Relaxed structures: TaNbN

In TaNbN, one Ta atom in 9 was replaced by V, Mo or W. All runs used one cell of 27 atoms, in which the atoms and the lattice relaxed.

V substituting for Ta in TaNbN (P3m1), 1 in 9, relaxed in PBEsol (VASP):
{"group": "R3m", "cell": {"a": 9.258, "c": 14.389}, "sites": [["N", "9b", 0.2181, 0.1091, 0.6132], ["N", "9b", 0.221, 0.442, 0.9451], ["N", "9b", 0.2221, 0.4441, 0.6117], ["Nb", "9b", 0.1103, 0.5551, 0.8614], ["Nb", "9b", 0.1104, 0.2207, 0.5282], ["Nb", "9b", 0.1108, 0.2215, 0.8599], ["Ta", "3a", 0, 0, 0.0281], ["Ta", "3a", 0, 0, 0.3604], ["Ta", "18c", 0.0021, 0.3351, 0.361], ["V", "3a", 0, 0, 0.6868]]}

Mo substituting for Ta in TaNbN (P3m1), 1 in 9, relaxed in PBEsol (VASP):
{"group": "R3m", "cell": {"a": 9.299, "c": 14.348}, "sites": [["Mo", "3a", 0, 0, 0.6906], ["N", "9b", 0.2203, 0.4406, 0.2779], ["N", "9b", 0.2216, 0.4432, 0.612], ["N", "9b", 0.2217, 0.4434, 0.9451], ["Nb", "9b", 0.1101, 0.2201, 0.5291], ["Nb", "9b", 0.1104, 0.2209, 0.1937], ["Nb", "9b", 0.1105, 0.221, 0.8607], ["Ta", "3a", 0, 0, 0.0271], ["Ta", "3a", 0, 0, 0.361], ["Ta", "18c", 0.0014, 0.3343, 0.361]]}

W substituting for Ta in TaNbN (P3m1), 1 in 9, relaxed in PBEsol (VASP):
{"group": "R3m", "cell": {"a": 9.297, "c": 14.349}, "sites": [["N", "9b", 0.2212, 0.4424, 0.6116], ["N", "9b", 0.2218, 0.4435, 0.2783], ["N", "9b", 0.2219, 0.4438, 0.9451], ["Nb", "9b", 0.1103, 0.2206, 0.8622], ["Nb", "9b", 0.1104, 0.2207, 0.1936], ["Nb", "9b", 0.1108, 0.2215, 0.5274], ["Ta", "3a", 0, 0, 0.3606], ["Ta", "3a", 0, 0, 0.6943], ["Ta", "18c", 0.0011, 0.3343, 0.6942], ["W", "3a", 0, 0, 0.0257]]}
